Hexagonal PtPd3Ge2 from first principles

This crystal was derived from PtNi3Ge2 (P-6m2; itself made from Ni2Ge by substitution) by replacing Ni by Pd.

VASP relaxed the cell in r2SCAN, with PBE PAW potentials (Ge_d, Pd, Pt), a 500 eV cutoff, Gaussian smearing of 0.1 eV. A copy was also relaxed with PBEsol (VASP), the machine-learned potential PET-OMat-S and N12 (VASP).

Computing times, on virtual CPUs of a shared AMD EPYC server
Method | k-points | One run
r2SCAN (VASP) | 11×11×8 | 2 min on 6 CPUs
PBEsol (VASP) | 11×11×8 | 1.9 min on 1 CPU
N12 (VASP) | 11×11×8 | 2 min on 1 CPU
LAK (VASP) | 11×11×8 | 7.3 min on 1 CPU
PET-OMat-S | n/a | under 1 s on 1 CPU
One run is the wall time to compute the 6-atom cell from scratch, at fixed geometry with those k-points, plus any analysis of its bands, orbitals and charges, which differs between methods.

A machine-learned potential finds that this structure, once disturbed, distorts and gains at least 100 meV per atom. N12 is a nonseparable gradient functional of the Minnesota family, fitted to molecules and solids. The density of states is a broadened average over interpolated bands, and can be 20% or more from the value at the Fermi level itself.

The crystal is hexagonal (P-6m2). Its primitive cell in fractional coordinates:
a, b, c = 4.271, 4.271, 5.736 Å; α, β, γ = 90°, 90°, 120°
Pd 0.3333 0.6667 0
Pd 0.6667 0.3333 0.7527
Pd 0.6667 0.3333 0.2473
Ge 0.3333 0.6667 0.5
Ge 0 0 0
Pt 0 0 0.5

Formation energy (eV/atom): r2SCAN gives −0.378, PBEsol gives −0.427, PET-OMat-S gives −0.410, N12 gives −0.512
Volume per atom (Å³): r2SCAN gives 15.11, PBEsol gives 14.77, PET-OMat-S gives 15.47, N12 gives 14.79
Bulk modulus (GPa): PET-OMat-S gives 157
Density of states at E_F (states/eV per atom): r2SCAN gives 0.45, PBEsol gives 0.49, N12 gives 0.48

It has no band gap in r2SCAN.

At 0 K, PET-OMat-S finds it unstable, with imaginary vibration at the zone centre (down to 77i cm⁻¹).